Computed properties of Co4NiPt3B4 (Amm2)

This crystal was derived from CoNiB (Fmmm; itself made from Co2B by substitution) by replacing 75% of the Ni by Pt in an ordered pattern.

VASP relaxed the cell in PBEsol, with PBE PAW potentials (B, Co, Ni, Pt), a 520 eV cutoff, Gaussian smearing of 0.1 eV. A copy was also relaxed with the machine-learned potential PET-OMat-S.

Computing times, on virtual CPUs of a shared server
Method | k-points | One run
PBEsol (VASP) | 8×7×7 | 3.4 min on 8 CPUs
PET-OMat-S | n/a | under 1 s on 1 CPU
One run is the wall time to compute the 12-atom cell from scratch, at fixed geometry with those k-points, plus any analysis of its bands, orbitals and charges, which differs between methods.

A machine-learned potential finds that this structure, once disturbed, distorts and gains at least 65 meV per atom. The density of states is a broadened average over interpolated bands, and can be 20% or more from the value at the Fermi level itself. Bulk Co4NiPt3B4 was computed with parallel spins. At its relaxed geometry under PBEsol, one antiparallel start ends about 40 meV per magnetic atom higher, and no other order was tried. A review of the runs doubts the density of states, as the average over energy may be far from the value at the Fermi level itself, and can even change the other way.

Property | Method and value
Formation energy (eV/atom) | PBEsol gives −0.146, PET-OMat-S gives −0.102
Spin moment per atom (μB) | PBEsol gives 0.35
Volume per atom (Å³) | PBEsol gives 9.94, PET-OMat-S gives 10.26
Density of states within 0.4 eV of E_F (states/eV per atom) | PBEsol gives 0.79

It has no band gap in PBEsol, and the states at the Fermi level are mainly Co d.

At 0 K, PET-OMat-S finds it unstable, with imaginary vibration at the zone centre (down to 49i cm⁻¹).

The crystal is orthorhombic, Amm2 (No. 38), with a = 4.562 Å, b = 7.204 Å, c = 7.262 Å. Its sites are B 8f (0.285, 0.245, 0.251); Co 4e (1/2, 0.331, 0.493), 4d (0, 0.322, 0.010); Pt 2b (1/2, 0, 0.649), 2a (0, 0, 0.192), 2a (0, 0, 0.833); Ni 2b (1/2, 0, 0.316).